Relaxed structures: Pd9Al2Bi

In Pd9Al2Bi, one Pd atom in 36 (site 1 of 4) was replaced by Ni, Cu or Ag. All runs used one cell of 48 atoms, in which the atoms and the lattice relaxed.

Pd9Al2Bi (P4/mmm), relaxed in HSE06:
{"group": "P4/mmm", "cell": {"a": 3.965, "c": 11.722}, "sites": [["Al", "2h", 0.5, 0.5, 0.3438], ["Bi", "1c", 0.5, 0.5, 0], ["Pd", "1a", 0, 0, 0], ["Pd", "2e", 0, 0.5, 0.5], ["Pd", "2g", 0, 0, 0.3388], ["Pd", "4i", 0, 0.5, 0.1803]]}

Ni substituting for Pd (site 1 of 4) in Pd9Al2Bi (P4/mmm), 1 in 36, relaxed in r2SCAN:
{"group": "I4/mmm", "cell": {"a": 7.9, "c": 23.545}, "sites": [["Al", "16m", 0.2495, 0.2495, 0.3283], ["Bi", "8h", 0.246, 0.246, 0], ["Ni", "2a", 0, 0, 0], ["Pd", "2b", 0, 0, 0.5], ["Pd", "4c", 0, 0.5, 0], ["Pd", "4e", 0, 0, 0.1697], ["Pd", "4e", 0, 0, 0.3304], ["Pd", "8g", 0, 0.5, 0.1694], ["Pd", "16n", 0, 0.248, 0.0898], ["Pd", "16n", 0, 0.2501, 0.25], ["Pd", "16n", 0, 0.2502, 0.4094]]}

Ni substituting for Pd (site 1 of 4) in Pd9Al2Bi (P4/mmm), 1 in 36, relaxed in PBEsol:
{"group": "I4/mmm", "cell": {"a": 7.843, "c": 23.421}, "sites": [["Al", "16m", 0.2497, 0.2497, 0.3285], ["Bi", "8h", 0.2463, 0.2463, 0], ["Ni", "2a", 0, 0, 0], ["Pd", "2b", 0, 0, 0.5], ["Pd", "4c", 0, 0.5, 0], ["Pd", "4e", 0, 0, 0.1695], ["Pd", "4e", 0, 0, 0.3306], ["Pd", "8g", 0, 0.5, 0.1692], ["Pd", "16n", 0, 0.2482, 0.0895], ["Pd", "16n", 0, 0.2501, 0.25], ["Pd", "16n", 0, 0.2502, 0.4099]]}

Ni substituting for Pd (site 1 of 4) in Pd9Al2Bi (P4/mmm), 1 in 36, relaxed in HSE06:
{"group": "I4/mmm", "cell": {"a": 7.899, "c": 23.485}, "sites": [["Al", "16m", 0.2491, 0.2491, 0.3283], ["Bi", "8h", 0.2458, 0.2458, 0], ["Ni", "2a", 0, 0, 0], ["Pd", "2b", 0, 0, 0.5], ["Pd", "4c", 0, 0.5, 0], ["Pd", "4e", 0, 0, 0.1691], ["Pd", "4e", 0, 0, 0.3308], ["Pd", "8g", 0, 0.5, 0.1689], ["Pd", "16n", 0, 0.248, 0.0889], ["Pd", "16n", 0, 0.2501, 0.2499], ["Pd", "16n", 0, 0.2503, 0.4103]]}

Cu substituting for Pd (site 1 of 4) in Pd9Al2Bi (P4/mmm), 1 in 36, relaxed in r2SCAN:
{"group": "I4/mmm", "cell": {"a": 7.933, "c": 23.412}, "sites": [["Al", "16m", 0.2495, 0.2495, 0.172], ["Bi", "8h", 0.2487, 0.2487, 0.5], ["Cu", "2a", 0, 0, 0], ["Pd", "2b", 0, 0, 0.5], ["Pd", "4c", 0, 0.5, 0], ["Pd", "4e", 0, 0, 0.169], ["Pd", "4e", 0, 0, 0.3299], ["Pd", "8g", 0, 0.5, 0.1694], ["Pd", "16n", 0, 0.2483, 0.0888], ["Pd", "16n", 0, 0.2501, 0.2499], ["Pd", "16n", 0, 0.2502, 0.4088]]}

Cu substituting for Pd (site 1 of 4) in Pd9Al2Bi (P4/mmm), 1 in 36, relaxed in PBEsol:
{"group": "I4/mmm", "cell": {"a": 7.871, "c": 23.314}, "sites": [["Al", "16m", 0.2495, 0.2495, 0.1718], ["Bi", "8h", 0.2489, 0.2489, 0.5], ["Cu", "2a", 0, 0, 0], ["Pd", "2b", 0, 0, 0.5], ["Pd", "4c", 0, 0.5, 0], ["Pd", "4e", 0, 0, 0.1688], ["Pd", "4e", 0, 0, 0.3302], ["Pd", "8g", 0, 0.5, 0.1691], ["Pd", "16n", 0, 0.2484, 0.0885], ["Pd", "16n", 0, 0.2501, 0.25], ["Pd", "16n", 0, 0.2502, 0.4093]]}

Cu substituting for Pd (site 1 of 4) in Pd9Al2Bi (P4/mmm), 1 in 36, relaxed in HSE06:
{"group": "I4/mmm", "cell": {"a": 7.932, "c": 23.368}, "sites": [["Al", "16m", 0.2495, 0.2495, 0.1721], ["Bi", "8h", 0.2475, 0.2475, 0.5], ["Cu", "2a", 0, 0, 0], ["Pd", "2b", 0, 0, 0.5], ["Pd", "4c", 0, 0.5, 0], ["Pd", "4e", 0, 0, 0.1681], ["Pd", "4e", 0, 0, 0.3303], ["Pd", "8g", 0, 0.5, 0.1689], ["Pd", "16n", 0, 0.2485, 0.0876], ["Pd", "16n", 0, 0.25, 0.2497], ["Pd", "16n", 0, 0.2501, 0.4096]]}

Ag substituting for Pd (site 1 of 4) in Pd9Al2Bi (P4/mmm), 1 in 36, relaxed in r2SCAN:
{"group": "I4/mmm", "cell": {"a": 7.975, "c": 23.348}, "sites": [["Ag", "2a", 0, 0, 0], ["Al", "16m", 0.2488, 0.2488, 0.1724], ["Bi", "8h", 0.2442, 0.2442, 0.5], ["Pd", "2b", 0, 0, 0.5], ["Pd", "4c", 0, 0.5, 0], ["Pd", "4e", 0, 0, 0.1692], ["Pd", "4e", 0, 0, 0.3296], ["Pd", "8g", 0, 0.5, 0.17], ["Pd", "16n", 0, 0.2499, 0.25], ["Pd", "16n", 0, 0.25, 0.4081], ["Pd", "16n", 0, 0.2507, 0.0903]]}

Ag substituting for Pd (site 1 of 4) in Pd9Al2Bi (P4/mmm), 1 in 36, relaxed in PBEsol:
{"group": "I4/mmm", "cell": {"a": 7.909, "c": 23.26}, "sites": [["Ag", "2a", 0, 0, 0], ["Al", "16m", 0.249, 0.249, 0.1721], ["Bi", "8h", 0.2448, 0.2448, 0.5], ["Pd", "2b", 0, 0, 0.5], ["Pd", "4c", 0, 0.5, 0], ["Pd", "4e", 0, 0, 0.1691], ["Pd", "4e", 0, 0, 0.3299], ["Pd", "8g", 0, 0.5, 0.1698], ["Pd", "16n", 0, 0.2499, 0.25], ["Pd", "16n", 0, 0.25, 0.4087], ["Pd", "16n", 0, 0.2506, 0.0899]]}

Ag substituting for Pd (site 1 of 4) in Pd9Al2Bi (P4/mmm), 1 in 36, relaxed in HSE06:
{"group": "I4/mmm", "cell": {"a": 7.969, "c": 23.323}, "sites": [["Ag", "2a", 0, 0, 0], ["Al", "16m", 0.2486, 0.2486, 0.1724], ["Bi", "8h", 0.2436, 0.2436, 0.5], ["Pd", "2b", 0, 0, 0.5], ["Pd", "4c", 0, 0.5, 0], ["Pd", "4e", 0, 0, 0.1685], ["Pd", "4e", 0, 0, 0.3301], ["Pd", "8g", 0, 0.5, 0.1695], ["Pd", "16n", 0, 0.2498, 0.2499], ["Pd", "16n", 0, 0.2499, 0.409], ["Pd", "16n", 0, 0.2508, 0.0892]]}
